Crystal record: BaSrGa2Si2 (P4mm)

This crystal was derived from BaSrGa2Al2 (P4mm) by replacing Al by Si.

Method
The DFT code relaxed the cell in r2SCAN, with the DFT code's soft PAW datasets, plane waves to 500 eV, Gaussian smearing of 0.1 eV. A copy was also relaxed with PBEsol.

Computing times, on virtual CPUs of a shared AMD EPYC server
Method | k-points | One run
r2SCAN | 9×9×5 | 56 s on 1 CPU
PBEsol | 9×9×5 | 47 s on 1 CPU
r2SCAN+SOC | 9×9×5 | 1.7 min on 1 CPU
HSE06 | 7×7×4 | 70 s on 4 CPUs
HISS | 7×7×4 | 59 s on 4 CPUs
One run is the wall time to compute the 6-atom cell from scratch, at fixed geometry with those k-points, plus any analysis of its bands, orbitals and charges, which differs between methods.

The plasma energy is the unscreened one, from the bands' slopes on the Fermi surface, which was sampled on a fine grid of its own, and not on the k-mesh. It is not the plasmon's energy, which is shifted by transitions between bands. Among metals that have been measured, Drude fits to optical data mostly come within 10% of such values for simple and noble metals. They are up to about 40% lower for transition metals and their compounds, and lower still for strongly correlated ones. The mean over directions is a root mean square, and can be far from the value in any one direction: here the values in the basal plane and along c differ by a factor of up to 4.7. The resistivity is only the part that phonons cause in a perfect, ordered crystal, by the Boltzmann equation with harmonic phonons and no thermal expansion. In tests, half of 74 compounds measured 1.1 to 2 times r2SCAN's value, or 1.2 to 2.1 times PBEsol's, in part from their defects. A quarter measured more, carbides often several times as much, and a few about a third less than was computed. The mean over directions is the inverse of the mean conductivity, and is near a polycrystal's value.

Properties
Formation energy (eV/atom): r2SCAN gives −0.301, PBEsol gives −0.326
Volume per atom (Å³): r2SCAN gives 26.46, PBEsol gives 25.41
Resistivity from phonons at 300 K (mean over directions), in μΩ cm: PBEsol gives 43.8
Drude plasma energy (mean over directions), in eV: r2SCAN gives 4.97, PBEsol gives 4.80

It has no band gap in r2SCAN. It has none in HSE06 or HISS either. The machine-learned potential SevenNet-0 has no result, as it relaxes the crystal to another structure.

Stability
At 0 K, r2SCAN finds an imaginary vibration in a supercell of 108 atoms, which may only come from too few k-points, though PBEsol finds no imaginary vibration in a supercell of 108 atoms.

Structure
{"space_group": "P4mm (No. 99)", "abc_angstrom": [4.628, 4.628, 7.415], "angles": [90, 90, 90], "sites": [["Si", "2c", 0, 0.5, 0.67], ["Ga", "1a", 0, 0, 0.4911], ["Ga", "1b", 0.5, 0.5, 0.8497], ["Sr", "1b", 0.5, 0.5, 0.3758], ["Ba", "1a", 0, 0, 0.9863]]}